Relaxed structures: CaHfS3

In CaHfS3, one Hf atom in 8 was replaced by Zr or Bi. All runs used one cell of 40 atoms, in which the atoms and the lattice relaxed.

CaHfS3 (Pnma), relaxed in r2SCAN (our DFT code):
{"group": "Pnma", "cell": {"a": 6.999, "b": 9.561, "c": 6.533}, "sites": [["Ca", "4c", 0.0908, 0.25, 0.532], ["Hf", "4a", 0, 0, 0], ["S", "4c", 0.0328, 0.75, 0.878], ["S", "8d", 0.1911, 0.5616, 0.3159]]}

CaHfS3 (Pnma), relaxed in PBEsol (our DFT code):
{"group": "Pnma", "cell": {"a": 6.951, "b": 9.467, "c": 6.444}, "sites": [["Ca", "4c", 0.095, 0.25, 0.5342], ["Hf", "4a", 0, 0, 0], ["S", "4c", 0.0314, 0.75, 0.8765], ["S", "8d", 0.1892, 0.5622, 0.3192]]}

CaHfS3 (Pnma), relaxed in BEEF-vdW (VASP):
{"group": "Pnma", "cell": {"a": 7.025, "b": 9.615, "c": 6.579}, "sites": [["Ca", "4c", 0.0889, 0.25, 0.5301], ["Hf", "4a", 0, 0, 0], ["S", "4c", 0.0323, 0.75, 0.8797], ["S", "8d", 0.1914, 0.5608, 0.3153]]}

Zr substituting for Hf in CaHfS3 (Pnma), 1 in 8, relaxed in r2SCAN (our DFT code):
{"group": "P-1", "cell": {"a": 9.581, "b": 9.582, "c": 11.587, "alpha": 112.62, "beta": 112.62, "gamma": 93.97}, "sites": [["Ca", "2i", 0.0635, 0.6539, 0.7496], ["Ca", "2i", 0.0961, 0.1869, 0.7502], ["Ca", "2i", 0.4053, 0.3139, 0.2505], ["Ca", "2i", 0.4369, 0.8456, 0.2505], ["Hf", "1c", 0, 0.5, 0], ["Hf", "1d", 0.5, 0, 0], ["Hf", "1e", 0.5, 0.5, 0], ["Hf", "2i", 0.25, 0.7502, 0.4999], ["Hf", "2i", 0.25, 0.2503, 0.5004], ["S", "2i", 0.0343, 0.3432, 0.5619], ["S", "2i", 0.0473, 0.081, 0.2517], ["S", "2i", 0.0943, 0.2863, 0.0627], ["S", "2i", 0.1694, 0.703, 0.25], ["S", "2i", 0.2189, 0.0275, 0.562], ["S", "2i", 0.2229, 0.5319, 0.9386], ["S", "2i", 0.2789, 0.9681, 0.0624], ["S", "2i", 0.2816, 0.4729, 0.4386], ["S", "2i", 0.33, 0.7978, 0.7499], ["S", "2i", 0.4066, 0.216, 0.9389], ["S", "2i", 0.4523, 0.4197, 0.7502], ["S", "2i", 0.4657, 0.157, 0.4386], ["Zr", "1a", 0, 0, 0]]}

Zr substituting for Hf in CaHfS3 (Pnma), 1 in 8, relaxed in PBEsol (our DFT code):
{"group": "P-1", "cell": {"a": 9.484, "b": 9.485, "c": 11.457, "alpha": 112.47, "beta": 112.46, "gamma": 94.37}, "sites": [["Ca", "2i", 0.0602, 0.655, 0.7497], ["Ca", "2i", 0.095, 0.19, 0.7502], ["Ca", "2i", 0.406, 0.3104, 0.2503], ["Ca", "2i", 0.4402, 0.8446, 0.2504], ["Hf", "1c", 0, 0.5, 0], ["Hf", "1d", 0.5, 0, 0], ["Hf", "1e", 0.5, 0.5, 0], ["Hf", "2i", 0.25, 0.7502, 0.4999], ["Hf", "2i", 0.2501, 0.2504, 0.5004], ["S", "2i", 0.0352, 0.346, 0.5624], ["S", "2i", 0.0475, 0.0796, 0.2515], ["S", "2i", 0.0969, 0.287, 0.0631], ["S", "2i", 0.1708, 0.703, 0.25], ["S", "2i", 0.2166, 0.0271, 0.5625], ["S", "2i", 0.2232, 0.5341, 0.9379], ["S", "2i", 0.2783, 0.9658, 0.0629], ["S", "2i", 0.2838, 0.4732, 0.4378], ["S", "2i", 0.3287, 0.7978, 0.7499], ["S", "2i", 0.4038, 0.215, 0.9383], ["S", "2i", 0.4524, 0.4211, 0.7502], ["S", "2i", 0.4646, 0.1542, 0.4379], ["Zr", "1a", 0, 0, 0]]}

Zr substituting for Hf in CaHfS3 (Pnma), 1 in 8, relaxed in BEEF-vdW (VASP):
{"group": "P-1", "cell": {"a": 9.631, "b": 9.632, "c": 11.657, "alpha": 112.68, "beta": 112.68, "gamma": 93.79}, "sites": [["Ca", "2i", 0.0654, 0.6539, 0.7496], ["Ca", "2i", 0.0961, 0.185, 0.7502], ["Ca", "2i", 0.4053, 0.3159, 0.2505], ["Ca", "2i", 0.4351, 0.8456, 0.2506], ["Hf", "1c", 0, 0.5, 0], ["Hf", "1d", 0.5, 0, 0], ["Hf", "1e", 0.5, 0.5, 0], ["Hf", "2i", 0.25, 0.2503, 0.5004], ["Hf", "2i", 0.25, 0.7503, 0.4999], ["S", "2i", 0.0337, 0.3424, 0.5612], ["S", "2i", 0.0485, 0.0817, 0.2517], ["S", "2i", 0.0935, 0.2857, 0.0618], ["S", "2i", 0.1688, 0.702, 0.25], ["S", "2i", 0.2189, 0.0273, 0.5613], ["S", "2i", 0.2231, 0.532, 0.9394], ["S", "2i", 0.2787, 0.9681, 0.0616], ["S", "2i", 0.2816, 0.4731, 0.4394], ["S", "2i", 0.3307, 0.7989, 0.7499], ["S", "2i", 0.4074, 0.2166, 0.9397], ["S", "2i", 0.4512, 0.419, 0.7502], ["S", "2i", 0.4662, 0.1579, 0.4394], ["Zr", "1a", 0, 0, 0]]}

Zr substituting for Hf in CaHfS3 (Pnma), 1 in 8, relaxed in HSE06 (our DFT code):
{"group": "P-1", "cell": {"a": 9.584, "b": 9.585, "c": 11.597, "alpha": 112.69, "beta": 112.69, "gamma": 93.8}, "sites": [["Ca", "2i", 0.0646, 0.6537, 0.7497], ["Ca", "2i", 0.0963, 0.1856, 0.7501], ["Ca", "2i", 0.4044, 0.3147, 0.2502], ["Ca", "2i", 0.4357, 0.846, 0.2503], ["Hf", "1c", 0, 0.5, 0], ["Hf", "1d", 0.5, 0, 0], ["Hf", "1e", 0.5, 0.5, 0], ["Hf", "2i", 0.25, 0.7501, 0.4999], ["Hf", "2i", 0.25, 0.2503, 0.5003], ["S", "2i", 0.034, 0.3423, 0.5618], ["S", "2i", 0.048, 0.0815, 0.2511], ["S", "2i", 0.0927, 0.2852, 0.0621], ["S", "2i", 0.1689, 0.7026, 0.25], ["S", "2i", 0.2197, 0.0277, 0.5619], ["S", "2i", 0.2225, 0.5309, 0.9385], ["S", "2i", 0.2786, 0.9691, 0.062], ["S", "2i", 0.2806, 0.4725, 0.4384], ["S", "2i", 0.3308, 0.798, 0.7499], ["S", "2i", 0.4076, 0.2162, 0.9388], ["S", "2i", 0.4522, 0.4191, 0.7501], ["S", "2i", 0.4659, 0.1579, 0.4385], ["Zr", "1a", 0, 0, 0]]}

Bi substituting for Hf in CaHfS3 (Pnma), 1 in 8, relaxed in r2SCAN (our DFT code):
{"group": "P-1", "cell": {"a": 9.615, "b": 9.641, "c": 11.637, "alpha": 112.71, "beta": 112.55, "gamma": 93.93}, "sites": [["Bi", "1a", 0, 0, 0], ["Ca", "2i", 0.1556, 0.5626, 0.746], ["Ca", "2i", 0.1931, 0.1028, 0.7509], ["Ca", "2i", 0.3193, 0.4148, 0.2577], ["Ca", "2i", 0.3502, 0.9365, 0.2519], ["Hf", "1c", 0, 0.5, 0], ["Hf", "1d", 0.5, 0, 0], ["Hf", "1e", 0.5, 0.5, 0], ["Hf", "2i", 0.247, 0.7506, 0.4987], ["Hf", "2i", 0.2516, 0.2511, 0.5], ["S", "2i", 0.0287, 0.2219, 0.5632], ["S", "2i", 0.0307, 0.7083, 0.9291], ["S", "2i", 0.0832, 0.0352, 0.2615], ["S", "2i", 0.1592, 0.4672, 0.4418], ["S", "2i", 0.2023, 0.6723, 0.2511], ["S", "2i", 0.217, 0.4082, 0.9398], ["S", "2i", 0.2943, 0.8334, 0.7503], ["S", "2i", 0.3032, 0.1064, 0.0774], ["S", "2i", 0.3419, 0.0343, 0.5625], ["S", "2i", 0.4189, 0.449, 0.7505], ["S", "2i", 0.4677, 0.7762, 0.0602], ["S", "2i", 0.4758, 0.2841, 0.4427]]}

Bi substituting for Hf in CaHfS3 (Pnma), 1 in 8, relaxed in PBEsol (our DFT code):
{"group": "P-1", "cell": {"a": 9.521, "b": 9.551, "c": 11.501, "alpha": 112.56, "beta": 112.42, "gamma": 94.31}, "sites": [["Bi", "1a", 0, 0, 0], ["Ca", "2i", 0.1572, 0.5599, 0.7458], ["Ca", "2i", 0.1974, 0.1029, 0.751], ["Ca", "2i", 0.3166, 0.4167, 0.2578], ["Ca", "2i", 0.3502, 0.9402, 0.2525], ["Hf", "1c", 0, 0.5, 0], ["Hf", "1d", 0.5, 0, 0], ["Hf", "1e", 0.5, 0.5, 0], ["Hf", "2i", 0.2467, 0.7509, 0.4984], ["Hf", "2i", 0.2513, 0.2511, 0.4988], ["S", "2i", 0.0286, 0.2198, 0.5635], ["S", "2i", 0.0316, 0.7074, 0.9268], ["S", "2i", 0.0813, 0.032, 0.2617], ["S", "2i", 0.1566, 0.4668, 0.4413], ["S", "2i", 0.2026, 0.6742, 0.2509], ["S", "2i", 0.2159, 0.4059, 0.9387], ["S", "2i", 0.2942, 0.8327, 0.7501], ["S", "2i", 0.3054, 0.1105, 0.0794], ["S", "2i", 0.3443, 0.035, 0.5621], ["S", "2i", 0.4202, 0.4477, 0.7501], ["S", "2i", 0.4653, 0.7757, 0.0604], ["S", "2i", 0.4763, 0.2862, 0.4418]]}

Bi substituting for Hf in CaHfS3 (Pnma), 1 in 8, relaxed in BEEF-vdW (VASP):
{"group": "P-1", "cell": {"a": 9.673, "b": 9.703, "c": 11.716, "alpha": 112.78, "beta": 112.59, "gamma": 93.79}, "sites": [["Bi", "1a", 0, 0, 0], ["Ca", "2i", 0.1557, 0.5641, 0.7455], ["Ca", "2i", 0.1919, 0.1034, 0.7509], ["Ca", "2i", 0.3212, 0.4154, 0.2575], ["Ca", "2i", 0.3501, 0.934, 0.2513], ["Hf", "1c", 0, 0.5, 0], ["Hf", "1d", 0.5, 0, 0], ["Hf", "1e", 0.5, 0.5, 0], ["Hf", "2i", 0.2466, 0.7509, 0.4984], ["Hf", "2i", 0.2522, 0.2513, 0.4999], ["S", "2i", 0.0286, 0.2227, 0.5628], ["S", "2i", 0.0318, 0.7069, 0.9294], ["S", "2i", 0.0844, 0.0357, 0.2634], ["S", "2i", 0.1606, 0.4678, 0.4427], ["S", "2i", 0.2014, 0.672, 0.2513], ["S", "2i", 0.218, 0.4084, 0.9414], ["S", "2i", 0.2946, 0.8342, 0.7503], ["S", "2i", 0.305, 0.1067, 0.0783], ["S", "2i", 0.3414, 0.0338, 0.5625], ["S", "2i", 0.4181, 0.4476, 0.7507], ["S", "2i", 0.4674, 0.7757, 0.0592], ["S", "2i", 0.476, 0.284, 0.4436]]}

Bi substituting for Hf in CaHfS3 (Pnma), 1 in 8, relaxed in HSE06 (our DFT code):
{"group": "P-1", "cell": {"a": 9.619, "b": 9.64, "c": 11.651, "alpha": 112.81, "beta": 112.62, "gamma": 93.71}, "sites": [["Bi", "1a", 0, 0, 0], ["Ca", "2i", 0.1553, 0.5638, 0.7467], ["Ca", "2i", 0.1917, 0.103, 0.7509], ["Ca", "2i", 0.3212, 0.4145, 0.2581], ["Ca", "2i", 0.3514, 0.9353, 0.2524], ["Hf", "1c", 0, 0.5, 0], ["Hf", "1d", 0.5, 0, 0], ["Hf", "1e", 0.5, 0.5, 0], ["Hf", "2i", 0.2472, 0.7504, 0.4989], ["Hf", "2i", 0.2508, 0.2506, 0.4997], ["S", "2i", 0.0284, 0.7092, 0.9296], ["S", "2i", 0.029, 0.2228, 0.5631], ["S", "2i", 0.0838, 0.0344, 0.26], ["S", "2i", 0.1597, 0.4672, 0.4413], ["S", "2i", 0.2017, 0.6714, 0.2509], ["S", "2i", 0.2174, 0.4098, 0.9396], ["S", "2i", 0.295, 0.8337, 0.7502], ["S", "2i", 0.3014, 0.1047, 0.0769], ["S", "2i", 0.3406, 0.0338, 0.5623], ["S", "2i", 0.4181, 0.4485, 0.7503], ["S", "2i", 0.4685, 0.7766, 0.06], ["S", "2i", 0.4755, 0.2833, 0.443]]}
